Relaxed structures from a DFT study of Ni on Al's site in AlSb (F-43m)

They can include metastable forms and reference structures, such as a clean host or a free molecule. Learned potentials proposed many of the starting structures, and made any amorphous part.

A periodic cell (Al26NiSb27, charge -1, atomic moments summing to 1.4 μB), relaxed in r2SCAN+rVV10:
54
Lattice="9.2372 0 -9.2372 0 9.2372 -9.2372 9.2372 9.2372 0" pbc="T T T"
Al 12.296 12.273 -18.43
Al 15.425 15.439 -18.449
Sb 10.747 10.665 -16.96
Sb 17.031 17.043 -17.043
Sb 13.857 13.865 -16.945
Al 12.327 9.256 -15.383
Al 9.282 12.275 -15.413
Al 15.393 12.332 -15.393
Al 12.323 15.392 -15.389
Al 18.447 15.444 -15.429
Al 15.429 18.466 -15.427
Sb 10.785 7.691 -13.854
Sb 7.701 10.782 -13.857
Sb 13.856 10.794 -13.854
Sb 10.768 13.866 -13.854
Sb 16.947 13.863 -13.857
Sb 13.86 16.947 -13.851
Al 12.301 6.138 -12.303
Al 9.241 9.233 -12.318
Al 15.382 9.25 -12.328
Al 6.165 12.319 -12.307
Al 12.317 12.332 -12.316
Al 18.434 12.267 -12.292
Al 9.264 15.438 -12.288
Al 15.394 15.389 -12.317
Al 12.282 18.465 -12.284
Sb 10.769 4.575 -10.77
Sb 7.704 7.689 -10.769
Sb 13.85 7.689 -10.786
Sb 4.615 10.778 -10.773
Sb 10.776 10.786 -10.774
Sb 7.697 13.877 -10.777
Sb 13.856 13.862 -10.764
Sb 16.97 10.642 -10.744
Sb 10.669 17.04 -10.681
Al 15.422 12.266 -9.275
Al 12.282 15.443 -9.261
Ni 9.248 0.099 -9.229
Al 9.238 6.129 -9.236
Al 6.155 9.233 -9.233
Al 12.32 9.232 -9.238
Al 9.236 12.333 -9.237
Sb 7.704 4.575 -7.703
Sb 4.62 7.691 -7.689
Sb 10.772 7.687 -7.701
Sb 7.697 10.786 -7.698
Sb 13.857 10.782 -7.696
Sb 10.776 13.876 -7.697
Al 3.076 3.09 -6.16
Al 6.17 6.138 -6.171
Al 9.234 9.233 -6.155
Sb 4.622 4.62 -4.612
Sb 7.688 7.689 -4.623
Sb 10.776 10.782 -4.618

A periodic cell (Al26NiSb27, charge +1), relaxed in r2SCAN+rVV10:
54
Lattice="9.2372 0 -9.2372 0 9.2372 -9.2372 9.2372 9.2372 0" pbc="T T T"
Sb 17.035 17.093 -17.048
Sb 10.76 10.56 -16.943
Sb 13.867 13.868 -16.94
Al 9.251 6.24 -15.416
Al 9.271 12.261 -15.4
Sb 13.857 10.829 -13.853
Sb 16.946 13.866 -13.862
Sb 13.858 16.917 -13.853
Sb 10.796 7.696 -13.824
Sb 7.707 10.775 -13.829
Sb 10.773 13.869 -13.842
Al 6.169 6.159 -12.304
Al 9.245 9.232 -12.295
Al 12.304 12.336 -12.299
Sb 10.759 4.544 -10.755
Sb 7.711 7.683 -10.764
Sb 13.813 7.687 -10.797
Sb 16.941 10.534 -10.776
Sb 4.645 10.774 -10.766
Sb 10.768 10.791 -10.768
Sb 7.703 13.893 -10.772
Sb 13.852 13.864 -10.763
Sb 10.663 17.093 -10.676
Al 15.414 6.234 -9.252
Ni 9.238 0.134 -9.236
Al 9.238 6.127 -9.237
Al 3.055 6.241 -9.214
Al 6.181 9.233 -9.229
Al 12.293 9.23 -9.245
Al 3.07 12.259 -9.208
Al 9.235 12.344 -9.239
Al 15.415 12.252 -9.246
Sb 7.722 4.545 -7.713
Sb 4.655 7.696 -7.677
Sb 10.765 7.68 -7.706
Sb 7.707 10.791 -7.705
Sb 13.828 10.769 -7.704
Sb 10.768 13.89 -7.703
Al 6.165 0.054 -6.158
Al 3.066 3.108 -6.17
Al 6.174 6.106 -6.176
Al 12.311 6.159 -6.164
Al 9.229 9.23 -6.178
Al 6.174 12.336 -6.17
Al 3.137 9.231 -6.101
Sb 7.678 7.687 -4.656
Sb 4.617 4.599 -4.619
Sb 10.77 10.771 -4.646
Al 3.078 0.054 -3.073
Al 6.172 3.108 -3.065
Al 3.057 6.107 -3.065
Al 9.228 6.232 -3.062
Al 6.09 9.209 -3.146
Al 9.22 12.255 -3.064

A periodic cell (Al26NiSb27, charge +1, atomic moments summing to 1.4 μB), relaxed in r2SCAN+rVV10:
54
Lattice="9.2372 0 -9.2372 0 9.2372 -9.2372 9.2372 9.2372 0" pbc="T T T"
Sb 10.659 10.66 -17.048
Sb 16.992 16.983 -16.982
Sb 13.843 13.849 -16.93
Al 9.247 6.178 -15.389
Al 12.286 9.265 -15.423
Al 15.388 12.322 -15.392
Sb 13.847 10.772 -13.862
Sb 10.783 13.848 -13.867
Sb 13.855 16.933 -13.854
Sb 10.789 7.701 -13.85
Sb 7.713 10.778 -13.842
Sb 16.924 13.849 -13.846
Al 9.234 3.071 -12.295
Al 6.166 6.177 -12.306
Al 9.249 9.237 -12.305
Al 15.417 9.271 -12.296
Al 12.32 12.322 -12.32
Sb 10.781 4.61 -10.78
Sb 7.708 7.699 -10.765
Sb 13.862 7.704 -10.783
Sb 4.626 10.776 -10.761
Sb 10.781 10.786 -10.775
Sb 13.867 13.85 -10.783
Sb 7.704 13.86 -10.771
Sb 17.043 10.67 -10.672
Sb 10.722 16.983 -10.725
Al 6.183 3.069 -9.237
Al 12.288 3.063 -9.231
Al 9.237 6.148 -9.237
Al 3.079 6.181 -9.227
Al 15.401 6.179 -9.24
Al 6.166 9.238 -9.226
Al 12.31 9.234 -9.246
Al 9.239 12.323 -9.235
Ni 9.23 18.402 -9.243
Sb 7.694 4.611 -7.691
Sb 4.62 7.703 -7.687
Sb 10.767 7.695 -7.708
Sb 7.697 10.786 -7.694
Sb 13.849 10.773 -7.711
Sb 10.775 13.86 -7.698
Al 6.172 0.049 -6.163
Al 3.078 3.091 -6.162
Al 9.244 3.065 -6.183
Al 12.31 6.172 -6.165
Al 9.228 9.234 -6.166
Al 6.151 6.163 -6.147
Sb 4.62 4.603 -4.616
Sb 7.688 7.703 -4.616
Sb 10.762 10.777 -4.63
Al 3.068 0.05 -3.068
Al 6.164 3.093 -3.07
Al 3.092 6.163 -3.081
Al 9.234 6.176 -3.08

A periodic cell (Al26NiSb27, charge -3), relaxed in r2SCAN+rVV10:
54
Lattice="9.2372 0 -9.2372 0 9.2372 -9.2372 9.2372 9.2372 0" pbc="T T T"
Al 12.262 12.256 -18.395
Al 15.457 15.463 -18.362
Sb 10.625 10.634 -17.09
Sb 13.85 13.847 -16.951
Sb 17.054 17.096 -17.03
Al 12.252 9.327 -15.46
Al 9.329 12.255 -15.448
Al 15.372 12.322 -15.364
Al 12.323 15.366 -15.388
Al 18.383 15.453 -15.44
Al 15.432 18.417 -15.415
Sb 10.774 7.707 -13.89
Sb 7.694 10.803 -13.872
Sb 10.761 13.852 -13.858
Sb 13.861 16.923 -13.852
Sb 13.863 10.731 -13.848
Sb 16.959 13.844 -13.839
Al 12.316 6.205 -12.292
Al 9.237 9.243 -12.337
Al 12.347 12.323 -12.34
Al 6.188 12.351 -12.289
Al 15.395 15.364 -12.317
Al 12.299 18.415 -12.279
Al 15.482 9.343 -12.227
Al 18.406 12.255 -12.247
Al 9.347 15.467 -12.249
Sb 10.793 4.599 -10.781
Sb 7.699 7.696 -10.775
Sb 13.909 7.716 -10.756
Sb 4.608 10.801 -10.783
Sb 10.783 10.791 -10.778
Sb 13.874 13.844 -10.752
Sb 7.713 13.931 -10.759
Sb 10.684 17.097 -10.654
Sb 17.111 10.639 -10.594
Al 15.462 12.258 -9.297
Al 12.274 15.451 -9.327
Al 9.24 6.128 -9.233
Al 6.14 9.242 -9.234
Al 12.343 9.248 -9.228
Al 9.243 12.352 -9.232
Ni 9.253 18.431 -9.22
Sb 7.698 4.597 -7.676
Sb 4.586 7.705 -7.698
Sb 10.78 7.699 -7.693
Sb 7.698 10.79 -7.689
Sb 13.88 10.799 -7.676
Sb 10.778 13.919 -7.696
Al 3.071 3.109 -6.161
Al 6.183 6.202 -6.155
Al 9.246 9.247 -6.127
Sb 4.627 4.653 -4.608
Sb 7.716 7.717 -4.562
Sb 10.796 10.796 -4.587

A periodic cell (Al26NiSb27, charge -2, atomic moments summing to 0.8 μB), relaxed in r2SCAN+rVV10:
54
Lattice="9.2372 0 -9.2372 0 9.2372 -9.2372 9.2372 9.2372 0" pbc="T T T"
Al 12.265 12.275 -18.411
Al 15.433 15.42 -18.417
Sb 17.06 17.008 -17.052
Sb 10.67 10.664 -17.031
Sb 13.842 13.853 -16.94
Al 15.454 18.432 -15.451
Al 12.269 9.291 -15.433
Al 9.292 12.277 -15.438
Al 15.373 12.322 -15.374
Al 12.32 15.386 -15.381
Al 18.423 15.418 -15.426
Sb 10.773 7.691 -13.872
Sb 7.7 10.778 -13.871
Sb 13.85 10.752 -13.853
Sb 10.76 13.852 -13.86
Sb 13.853 16.959 -13.854
Sb 16.934 13.859 -13.842
Al 12.309 6.17 -12.301
Al 9.24 9.234 -12.325
Al 15.435 9.294 -12.271
Al 6.161 12.304 -12.306
Al 12.331 12.325 -12.331
Al 18.413 12.284 -12.271
Al 9.287 15.421 -12.272
Al 15.381 15.394 -12.317
Al 12.253 18.43 -12.253
Sb 10.776 4.602 -10.775
Sb 7.693 7.701 -10.767
Sb 13.879 7.694 -10.769
Sb 4.593 10.778 -10.77
Sb 10.786 10.782 -10.776
Sb 7.693 13.864 -10.776
Sb 13.858 13.857 -10.761
Sb 17.03 10.676 -10.679
Sb 10.649 17.011 -10.646
Al 15.438 12.282 -9.29
Al 12.273 15.42 -9.277
Ni 9.226 0.025 -9.236
Al 9.235 6.141 -9.232
Al 6.136 9.235 -9.227
Al 12.329 9.229 -9.233
Al 9.236 12.323 -9.231
Sb 7.692 4.605 -7.69
Sb 4.594 7.691 -7.692
Sb 10.769 7.698 -7.686
Sb 7.688 10.778 -7.685
Sb 13.875 10.779 -7.699
Sb 10.78 13.859 -7.684
Al 6.161 6.166 -6.154
Al 12.318 12.305 -6.152
Al 9.23 9.235 -6.132
Sb 4.616 4.62 -4.605
Sb 7.696 7.692 -4.589
Sb 10.772 10.781 -4.592

A periodic cell (Al26NiSb27, atomic moments summing to 0.8 μB), relaxed in r2SCAN+rVV10:
54
Lattice="9.2372 0 -9.2372 0 9.2372 -9.2372 9.2372 9.2372 0" pbc="T T T"
Al 12.292 12.28 -18.42
Sb 17.056 17.014 -17.061
Sb 10.733 10.63 -16.961
Sb 13.852 13.872 -16.929
Al 9.232 6.201 -15.413
Al 12.33 9.252 -15.37
Al 9.285 12.285 -15.405
Al 15.391 12.334 -15.39
Sb 13.854 16.956 -13.852
Sb 10.789 7.685 -13.838
Sb 7.714 10.772 -13.848
Sb 13.854 10.795 -13.85
Sb 10.778 13.872 -13.848
Sb 16.93 13.871 -13.85
Al 6.154 6.176 -12.309
Al 9.247 9.229 -12.305
Al 15.374 9.245 -12.332
Al 6.158 12.311 -12.307
Al 12.316 12.333 -12.311
Al 18.425 12.28 -12.288
Sb 10.763 4.564 -10.76
Sb 7.705 7.694 -10.76
Sb 13.839 7.683 -10.789
Sb 4.614 10.77 -10.753
Sb 10.776 10.787 -10.771
Sb 7.687 13.86 -10.777
Sb 13.852 13.87 -10.768
Sb 16.971 10.614 -10.735
Sb 10.64 17.012 -10.651
Al 15.417 12.279 -9.272
Ni 9.242 0.1 -9.229
Al 9.234 6.131 -9.233
Al 3.047 6.201 -9.227
Al 15.415 6.197 -9.232
Al 6.16 9.23 -9.22
Al 12.308 9.226 -9.244
Al 9.234 12.33 -9.232
Sb 7.708 4.566 -7.702
Sb 4.625 7.688 -7.676
Sb 10.761 7.691 -7.703
Sb 7.694 10.787 -7.69
Sb 13.851 10.769 -7.711
Sb 10.777 13.857 -7.683
Al 6.206 0.027 -6.2
Al 6.165 6.124 -6.167
Al 12.315 6.175 -6.153
Al 9.221 9.227 -6.157
Al 12.311 12.311 -6.154
Sb 4.615 4.596 -4.613
Sb 7.678 7.681 -4.626
Sb 10.755 10.771 -4.614
Al 3.064 6.123 -3.062
Al 9.238 6.193 -3.054
Al 3.027 0.024 -3.026

A periodic cell (Al26NiSb27, atomic moments summing to 2 μB), relaxed in r2SCAN+rVV10:
54
Lattice="9.2372 0 -9.2372 0 9.2372 -9.2372 9.2372 9.2372 0" pbc="T T T"
Sb 10.663 10.678 -17.048
Sb 16.971 17.002 -16.967
Sb 13.845 13.843 -16.938
Al 9.23 6.18 -15.398
Al 12.281 9.267 -15.43
Al 9.242 12.287 -15.424
Al 15.386 12.316 -15.388
Sb 10.779 7.71 -13.859
Sb 13.853 10.763 -13.858
Sb 10.773 13.844 -13.866
Sb 13.856 16.91 -13.856
Sb 7.701 10.783 -13.844
Sb 16.936 13.844 -13.846
Al 9.238 3.055 -12.288
Al 6.17 6.154 -12.305
Al 12.323 6.174 -12.319
Al 9.242 9.239 -12.309
Al 15.426 9.267 -12.286
Al 6.167 12.333 -12.306
Al 12.323 12.317 -12.325
Sb 10.787 4.619 -10.785
Sb 7.705 7.699 -10.765
Sb 13.863 7.71 -10.777
Sb 4.629 10.784 -10.772
Sb 10.779 10.789 -10.777
Sb 13.866 13.844 -10.775
Sb 7.705 13.874 -10.77
Sb 17.039 10.687 -10.671
Sb 10.744 17.002 -10.74
Al 6.188 3.057 -9.232
Al 12.286 3.051 -9.234
Al 9.237 6.143 -9.238
Al 3.075 6.179 -9.241
Al 15.402 6.179 -9.226
Al 6.162 9.239 -9.23
Al 12.312 9.237 -9.242
Al 9.238 12.324 -9.237
Ni 9.231 18.39 -9.243
Sb 7.692 4.622 -7.684
Sb 4.615 7.708 -7.692
Sb 10.768 7.696 -7.707
Sb 7.697 10.789 -7.696
Sb 13.844 10.784 -7.701
Sb 10.772 13.871 -7.701
Al 6.154 0.022 -6.153
Al 3.077 3.099 -6.16
Al 12.306 6.151 -6.168
Al 9.233 9.237 -6.163
Al 6.152 6.17 -6.146
Sb 4.62 4.62 -4.609
Sb 7.698 7.708 -4.612
Sb 10.774 10.783 -4.631
Al 3.084 0.022 -3.083
Al 9.251 6.179 -3.073

A periodic cell (Al63NiSb64, charge -1, atomic moments summing to 1.4 μB), relaxed in r2SCAN+rVV10:
128
Lattice="-12.3163 0 12.3163 0 12.3163 12.3163 -12.3163 12.3163 0" pbc="T T T"
Al -3.063 6.124 3.061
Al -6.163 9.229 3.07
Sb -4.614 4.606 4.615
Sb -7.697 7.688 4.619
Sb -10.769 10.771 4.609
Sb -13.847 13.855 4.601
Al -12.309 12.313 6.14
Al -6.158 -0.002 6.158
Al -6.159 6.144 6.158
Al -15.39 9.241 6.153
Al -9.247 9.23 6.153
Al -3.073 9.23 6.158
Al -6.157 12.308 6.159
Al -15.38 15.386 6.154
Sb -7.702 4.606 7.702
Sb -10.772 7.681 7.703
Sb -4.622 7.69 7.694
Sb -13.842 10.777 7.696
Sb -7.7 10.76 7.694
Sb -10.777 13.85 7.699
Sb -16.933 13.855 7.702
Sb -13.853 16.945 7.699
Al -18.48 9.241 9.242
Al -12.318 9.221 9.237
Al -6.158 9.23 9.243
Al -15.392 12.307 9.24
Al -9.234 12.309 9.235
Al -12.309 15.402 9.237
Al -6.159 15.396 9.236
Al -15.385 18.488 9.248
Al -9.257 6.123 9.254
Al -18.482 15.384 9.255
Sb -10.788 4.569 10.788
Sb -13.853 7.679 10.778
Sb -7.706 7.68 10.77
Sb -16.935 10.776 10.79
Sb -10.776 10.765 10.775
Sb -4.615 10.771 10.768
Sb -20.036 13.848 10.784
Sb -7.697 13.85 10.78
Sb -13.853 13.86 10.777
Sb -16.935 16.944 10.779
Sb -10.781 16.954 10.78
Sb -13.856 20.043 10.776
Ni -12.315 0.129 12.316
Al -12.316 6.125 12.316
Al -15.394 9.221 12.315
Al -9.238 9.222 12.317
Al -18.492 12.311 12.322
Al -12.318 12.308 12.314
Al -6.14 12.314 12.313
Al -15.394 15.401 12.32
Al -9.238 15.402 12.309
Al -18.475 18.478 12.327
Al -12.316 18.507 12.316
Al -15.351 21.611 12.341
Al -21.587 15.342 12.363
Sb -13.741 23.202 13.742
Sb -13.844 4.571 13.846
Sb -7.698 10.777 13.843
Sb -23.104 13.733 13.846
Sb -10.781 13.86 13.848
Sb -16.919 20.036 13.843
Sb -16.929 7.682 13.861
Sb -10.779 7.678 13.853
Sb -20.024 10.771 13.864
Sb -13.857 10.765 13.856
Sb -16.935 13.851 13.851
Sb -4.603 13.858 13.852
Sb -20.02 16.922 13.853
Sb -7.702 16.945 13.853
Sb -13.852 16.953 13.851
Sb -10.78 20.048 13.854
Al -15.345 24.611 15.345
Al -12.315 9.221 15.394
Al -6.15 9.243 15.389
Al -21.53 12.334 15.419
Al -15.399 12.309 15.396
Al -9.242 12.309 15.39
Al -24.584 15.343 15.362
Al -18.469 15.397 15.401
Al -12.322 15.401 15.392
Al -6.157 15.39 15.381
Al -21.546 18.467 15.402
Al -15.393 18.492 15.394
Al -9.252 18.491 15.381
Al -12.347 21.608 15.354
Sb -13.862 7.68 16.927
Sb -16.938 10.761 16.933
Sb -10.789 10.776 16.934
Sb -13.855 13.851 16.931
Sb -7.701 13.854 16.93
Sb -23.094 16.922 16.929
Sb -16.928 16.949 16.932
Sb -10.78 16.945 16.93
Sb -20.012 20.028 16.934
Sb -13.845 20.033 16.923
Sb -16.918 23.105 16.92
Sb -19.993 13.861 16.956
Al -9.242 9.242 18.48
Al -12.323 12.313 18.488
Al -21.547 15.398 18.48
Al -15.398 15.396 18.473
Al -9.251 15.39 18.474
Al -24.621 18.477 18.474
Al -18.472 18.484 18.476
Al -12.327 18.476 18.474
Sb -13.865 10.77 20.018
Sb -16.952 13.859 19.997
Sb -10.783 13.858 20.024
Sb -20.015 16.949 20.021
Sb -13.851 16.922 20.02
Sb -23.107 20.037 20.029
Sb -16.931 20.025 20.017
Sb -20.029 23.104 20.029
Al -15.416 12.33 21.533
Al -15.4 18.463 21.549
Al -12.362 15.341 21.585
Al -21.555 18.493 21.555
Al -24.608 21.61 21.597
Al -21.608 24.609 21.598
Sb -13.842 13.735 23.104
Sb -16.927 16.922 23.099
Sb -20.026 20.033 23.105
Sb -23.207 23.201 23.207
Al -15.361 15.341 24.588
Al -18.473 18.476 24.623
Al -21.595 21.608 24.603

A periodic cell (Al63NiSb64, charge +1), relaxed in r2SCAN+rVV10:
128
Lattice="-12.3163 0 12.3163 0 12.3163 12.3163 -12.3163 12.3163 0" pbc="T T T"
Al -12.303 9.326 3.044
Al -3.056 0.042 3.057
Al -3.063 6.115 3.063
Al -9.243 6.176 3.075
Al -6.139 9.21 3.084
Al -12.289 15.328 3.059
Al -9.165 12.312 3.153
Sb -4.616 4.601 4.615
Sb -7.692 7.687 4.625
Sb -10.752 10.776 4.648
Sb -13.843 13.85 4.64
Al -3.088 9.212 6.134
Al -6.158 0.031 6.16
Al -6.16 6.141 6.158
Al -12.321 6.166 6.155
Al -9.234 9.211 6.178
Al -15.388 9.252 6.163
Al -12.3 12.313 6.18
Al -6.159 12.299 6.157
Al -15.389 15.407 6.17
Al -9.231 15.408 6.178
Sb -7.703 4.601 7.702
Sb -10.781 7.675 7.718
Sb -4.627 7.688 7.69
Sb -13.848 10.776 7.711
Sb -7.709 10.772 7.701
Sb -16.924 13.856 7.71
Sb -10.771 13.867 7.712
Sb -13.85 16.948 7.707
Al -3.077 6.177 9.24
Al -12.317 9.226 9.248
Al -6.183 9.213 9.227
Al -18.472 9.253 9.248
Al -9.244 12.313 9.245
Al -3.15 12.315 9.166
Al -18.464 15.407 9.244
Al -12.312 15.41 9.247
Al -6.173 15.405 9.236
Al -9.262 0.041 9.26
Al -9.255 6.116 9.254
Al -15.384 12.318 9.25
Sb -4.651 10.777 10.748
Sb -10.797 4.547 10.794
Sb -13.85 7.677 10.784
Sb -7.718 7.676 10.779
Sb -16.922 10.776 10.787
Sb -10.783 10.772 10.783
Sb -19.995 13.849 10.79
Sb -13.851 13.868 10.783
Sb -7.711 13.866 10.774
Sb -16.927 16.947 10.784
Sb -10.778 16.961 10.78
Sb -13.856 20.049 10.776
Ni -12.317 0.167 12.316
Al -12.316 6.126 12.318
Al -18.478 6.166 12.315
Al -6.153 6.168 12.316
Al -15.385 9.226 12.317
Al -9.247 9.226 12.317
Al -21.593 9.328 12.335
Al -3.042 9.331 12.295
Al -18.454 12.314 12.333
Al -12.316 12.321 12.317
Al -6.18 12.311 12.302
Al -21.579 15.325 12.341
Al -3.055 15.324 12.29
Al -15.386 15.409 12.322
Al -9.245 15.409 12.313
Al -12.316 18.508 12.317
Sb -13.731 23.262 13.737
Sb -13.837 4.547 13.838
Sb -4.638 13.847 13.842
Sb -7.706 16.948 13.85
Sb -16.911 20.063 13.844
Sb -16.915 7.674 13.853
Sb -10.782 7.678 13.852
Sb -19.985 10.777 13.881
Sb -13.849 10.772 13.851
Sb -7.711 10.774 13.85
Sb -23.096 13.638 13.86
Sb -16.921 13.867 13.862
Sb -10.782 13.868 13.852
Sb -20.024 16.916 13.862
Sb -13.854 16.961 13.855
Sb -10.778 20.048 13.857
Al -12.316 9.226 15.387
Al -6.159 9.255 15.39
Al -15.388 12.313 15.389
Al -9.249 12.317 15.385
Al -18.456 15.408 15.401
Al -12.321 15.409 15.388
Al -6.17 15.405 15.388
Al -21.55 18.474 15.399
Al -15.384 18.513 15.387
Sb -13.854 7.675 16.916
Sb -16.93 10.771 16.925
Sb -10.784 10.775 16.923
Sb -13.861 13.866 16.923
Sb -7.709 13.855 16.925
Sb -23.086 16.918 16.928
Sb -10.784 16.948 16.928
Sb -16.926 16.97 16.93
Sb -20.012 20.025 16.936
Sb -13.843 20.061 16.914
Sb -16.919 23.101 16.923
Sb -19.976 13.886 16.973
Al -12.315 6.168 18.48
Al -9.243 9.254 18.473
Al -12.332 12.312 18.454
Al -15.399 15.406 18.46
Al -9.246 15.406 18.462
Al -18.471 18.494 18.479
Sb -13.885 10.777 19.982
Sb -10.791 13.849 19.995
Sb -16.973 13.883 19.977
Sb -13.86 16.917 20.023
Sb -20.019 16.97 20.025
Sb -16.931 20.027 20.021
Sb -23.103 20.061 20.039
Sb -20.028 23.1 20.031
Al -12.334 9.329 21.588
Al -12.347 15.326 21.574
Al -21.561 18.513 21.567
Al -15.396 18.469 21.554
Sb -13.851 13.643 23.093
Sb -16.924 16.915 23.091
Sb -20.037 20.063 23.11
Sb -23.216 23.262 23.216

A periodic cell (Al63NiSb64, charge -1, atomic moments summing to 1.5 μB), relaxed in r2SCAN+rVV10:
128
Lattice="-12.3163 0 12.3163 0 12.3163 12.3163 -12.3163 12.3163 0" pbc="T T T"
Al -3.066 6.121 3.067
Al -6.153 9.222 3.075
Sb -4.619 4.602 4.619
Sb -7.697 7.685 4.62
Sb -10.765 10.768 4.62
Sb -13.852 13.851 4.612
Al -6.158 0.004 6.158
Al -6.159 6.144 6.159
Al -15.395 9.245 6.151
Al -9.242 9.223 6.164
Al -3.075 9.222 6.152
Al -12.309 12.313 6.151
Al -6.158 12.309 6.158
Al -15.388 15.385 6.16
Al -9.231 15.399 6.167
Sb -7.7 4.602 7.697
Sb -10.779 7.676 7.706
Sb -4.621 7.687 7.695
Sb -13.851 10.776 7.698
Sb -7.699 10.766 7.699
Sb -16.93 13.851 7.708
Sb -10.773 13.851 7.7
Sb -13.855 16.938 7.698
Al -18.482 9.245 9.237
Al -12.318 9.227 9.237
Al -6.164 9.222 9.241
Al -15.388 12.312 9.245
Al -9.237 12.308 9.239
Al -18.476 15.387 9.247
Al -12.309 15.402 9.234
Al -6.164 15.4 9.234
Al -15.39 18.48 9.243
Al -9.251 6.122 9.25
Sb -10.787 4.571 10.788
Sb -13.854 7.684 10.779
Sb -7.707 7.677 10.778
Sb -16.934 10.775 10.782
Sb -10.778 10.766 10.778
Sb -4.621 10.768 10.763
Sb -20.021 13.849 10.779
Sb -13.851 13.866 10.777
Sb -7.698 13.852 10.776
Sb -16.935 16.938 10.778
Sb -10.777 16.946 10.777
Sb -13.859 20.033 10.773
Ni -12.317 0.142 12.318
Al -12.315 6.132 12.317
Al -15.396 9.227 12.315
Al -9.237 9.227 12.319
Al -18.483 12.311 12.321
Al -12.318 12.313 12.313
Al -6.149 12.312 12.31
Al -15.395 15.401 12.32
Al -9.237 15.399 12.31
Al -18.469 18.477 12.326
Al -12.318 18.495 12.314
Al -15.355 21.607 12.337
Al -21.573 15.347 12.359
Sb -13.744 23.201 13.741
Sb -13.844 4.572 13.846
Sb -23.099 13.75 13.849
Sb -10.781 13.86 13.849
Sb -16.923 20.037 13.848
Sb -16.925 7.676 13.855
Sb -10.777 7.684 13.856
Sb -20.012 10.768 13.867
Sb -13.853 10.767 13.853
Sb -7.697 10.775 13.851
Sb -4.609 13.848 13.851
Sb -16.934 13.853 13.853
Sb -20.013 16.926 13.857
Sb -13.856 16.946 13.854
Sb -7.699 16.937 13.854
Sb -10.777 20.032 13.855
Al -15.347 24.608 15.35
Al -12.314 9.227 15.395
Al -6.151 9.245 15.397
Al -21.531 12.33 15.418
Al -15.397 12.309 15.39
Al -9.245 12.311 15.387
Al -24.589 15.348 15.375
Al -18.465 15.399 15.4
Al -12.321 15.399 15.392
Al -6.157 15.385 15.386
Al -21.546 18.468 15.401
Al -15.393 18.495 15.393
Al -9.246 18.48 15.387
Al -12.338 21.609 15.352
Sb -13.854 7.677 16.925
Sb -16.933 10.767 16.933
Sb -10.782 10.775 16.934
Sb -13.859 13.851 16.927
Sb -7.705 13.85 16.925
Sb -23.09 16.927 16.936
Sb -10.778 16.936 16.932
Sb -16.93 16.953 16.931
Sb -20.014 20.023 16.934
Sb -13.845 20.039 16.92
Sb -16.922 23.11 16.923
Sb -19.996 13.863 16.952
Al -9.235 9.245 18.48
Al -12.325 12.313 18.479
Al -15.399 15.399 18.465
Al -9.247 15.384 18.475
Al -24.622 18.476 18.48
Al -18.473 18.487 18.476
Al -12.327 18.475 18.467
Sb -13.869 10.768 20.011
Sb -10.784 13.848 20.022
Sb -16.953 13.864 19.995
Sb -13.856 16.926 20.014
Sb -20.017 16.953 20.019
Sb -23.101 20.038 20.025
Sb -16.933 20.027 20.016
Sb -20.027 23.11 20.026
Al -15.419 12.329 21.53
Al -15.4 18.469 21.548
Al -12.359 15.348 21.576
Al -21.556 18.495 21.556
Al -24.611 21.607 21.593
Al -21.601 24.608 21.599
Sb -13.848 13.748 23.098
Sb -16.932 16.927 23.095
Sb -20.028 20.04 23.104
Sb -23.211 23.203 23.206
Al -15.371 15.346 24.59
Al -18.48 18.477 24.622
Al -21.598 21.61 24.61
